Crystal record: W2Hf2Se7Te (P3m1)

W2Hf2Se7Te was modelled from W2Mo2Se7Te (P3m1; itself made from WSe2 by substitution) by replacing Mo by Re, then replacing Re by Hf.

PBE+D3(BJ): plane-wave DFT (VASP), gave the structure

Computing times, on virtual CPUs of a shared server
Method | k-points | One run
PBE+D3(BJ) (VASP) | 11×11×1 | 2.4 min on 4 CPUs
One run is the wall time to compute the 12-atom cell from scratch, at fixed geometry with those k-points, plus any analysis of its bands, orbitals and charges, which differs between methods.

The density of states is a broadened average over interpolated bands, and can be 20% or more from the value at the Fermi level itself.

Formation energy (eV/atom): PBE+D3(BJ) gives −0.744
Volume per atom (Å³): PBE+D3(BJ) gives 22.43
Density of states within 0.4 eV of E_F (states/eV per atom): PBE+D3(BJ) gives 0.26

It has no band gap in PBE+D3(BJ), and the states at the Fermi level are mainly Hf d, W d and Se p.

The crystal is trigonal (P3m1). Its primitive cell in fractional coordinates:
a, b, c = 3.481, 3.481, 25.642 Å; α, β, γ = 90°, 90°, 120°
Se 0.3333 0.6667 0.4365
Se 0.6667 0.3333 0.1936
Se 0.3333 0.6667 0.3105
Se 0.6667 0.3333 0.0595
Se 0.3333 0.6667 0.944
Se 0.6667 0.3333 0.6885
Se 0.6667 0.3333 0.5543
Hf 0.3333 0.6667 0.1265
Hf 0.3333 0.6667 0.6212
Te 0.3333 0.6667 0.8098
W 0.6667 0.3333 0.3735
W 0.6667 0.3333 0.8822